Relaxed structures: Nb2CS2

In a sheet of Nb2CS2, a fraction x of the Nb atoms was replaced by Ta. Every composition used one cell of 10 atoms with 4 of these sites, and the atoms and the in-plane lattice relaxed.

A sheet of TaNb3C2S4, relaxed in r2SCAN (VASP):
10
Lattice="0 5.6967 0 -3.2881 0 0 0 0 18.6356" pbc="T T F"
S -1.644 0.947 6.513
S 0 3.804 6.515
Nb 0 1.9 8.122
Nb -1.644 4.737 8.136
C 0 0.02 9.334
C -1.644 2.829 9.324
Ta -1.644 0.95 10.514
Nb 0 3.805 10.491
S 0 1.893 12.115
S -1.644 4.75 12.115

A sheet of TaNb3C2S4, relaxed in PBEsol (GPAW):
10
Lattice="0 5.6081 0 -3.2399 0 0 0 0 18.6356" pbc="T T F"
S -1.62 0.934 6.496
S 0 3.745 6.498
Nb 0 1.87 8.129
Nb -1.62 4.667 8.139
C 0 0.012 9.328
C -1.62 2.792 9.32
Ta -1.62 0.936 10.509
Nb 0 3.743 10.49
S 0 1.866 12.136
S -1.62 4.672 12.134

A sheet of TaNbCS2, relaxed in r2SCAN (VASP):
10
Lattice="0 5.695 0 -3.2884 0 0 0 0 18.6356" pbc="T T F"
S -1.644 0.959 6.524
S 0 3.788 6.521
Ta 0 1.893 8.13
Nb -1.644 4.745 8.137
C 0 0 9.318
C -1.644 2.848 9.318
Nb -1.644 0.95 10.499
Ta 0 3.802 10.505
S 0 1.907 12.115
S -1.644 4.736 12.112

A sheet of TaNbCS2, relaxed in PBEsol (GPAW):
10
Lattice="0 5.6123 0 -3.2427 0 0 0 0 18.6356" pbc="T T F"
S -1.621 0.942 6.502
S 0 3.739 6.503
Ta 0 1.866 8.132
Nb -1.621 4.677 8.14
C 0 0 9.318
C -1.621 2.806 9.318
Nb -1.621 0.935 10.495
Ta 0 3.746 10.504
S 0 1.873 12.133
S -1.621 4.67 12.133

A sheet of Ta3NbC2S4, relaxed in r2SCAN (VASP):
10
Lattice="0 5.6976 0 -3.287 0 0 0 0 18.6356" pbc="T T F"
S -1.644 0.954 6.525
S 0 3.794 6.523
Ta 0 1.899 8.122
Nb -1.644 4.74 8.145
C 0 0.021 9.334
C -1.644 2.827 9.323
Ta -1.644 0.948 10.506
Ta 0 3.808 10.488
S 0 1.905 12.107
S -1.644 4.742 12.104

A sheet of Ta3NbC2S4, relaxed in PBEsol (GPAW):
10
Lattice="0 5.6195 0 -3.2456 0 0 0 0 18.6356" pbc="T T F"
S -1.623 0.939 6.505
S 0 3.747 6.507
Ta 0 1.872 8.126
Nb -1.623 4.678 8.145
C 0 0.013 9.328
C -1.623 2.797 9.321
Ta -1.623 0.935 10.503
Ta 0 3.753 10.491
S 0 1.876 12.127
S -1.623 4.677 12.125
